Relaxed structures: Ga2S2Se

Biaxial strain was applied to Ga2S2Se in the (100) plane. Positive strain is tensile. Indices refer to the conventional cell of the ordered crystal (Imm2). The atoms and the rest of the lattice relaxed, so that the only stress is the imposed one.

Ga2S2Se (Imm2), -1.2% biaxial strain in the (100) plane, relaxed in PBE (GPAW):
{"group": "Imm2", "cell": {"a": 3.761, "b": 11.49, "c": 5.431}, "sites": [["Ga", "4d", 0, 0.1619, 0.0029], ["S", "4d", 0, 0.3345, 0.2373], ["Se", "2a", 0, 0, 0.2695]]}

Ga2S2Se (Imm2), +1.2% biaxial strain in the (100) plane, relaxed in PBE (GPAW):
{"group": "Imm2", "cell": {"a": 3.744, "b": 11.769, "c": 5.563}, "sites": [["Ga", "4d", 0, 0.1618, 0.9962], ["S", "4d", 0, 0.3292, 0.7573], ["Se", "2a", 0, 0, 0.743]]}

Ga2S2Se (Imm2), +2.4% biaxial strain in the (100) plane, relaxed in PBE (GPAW):
{"group": "Imm2", "cell": {"a": 3.738, "b": 11.909, "c": 5.629}, "sites": [["Ga", "4d", 0, 0.1618, 0.9959], ["S", "4d", 0, 0.3264, 0.7543], ["Se", "2a", 0, 0, 0.7496]]}

Ga2S2Se (Imm2), +2.4% biaxial strain in the (100) plane, other dimensions held, relaxed in PBE (GPAW):
{"group": "Imm2", "cell": {"a": 3.751, "b": 11.909, "c": 5.629}, "sites": [["Ga", "4d", 0, 0.1619, 0.9962], ["S", "4d", 0, 0.3262, 0.7538], ["Se", "2a", 0, 0, 0.7501]]}
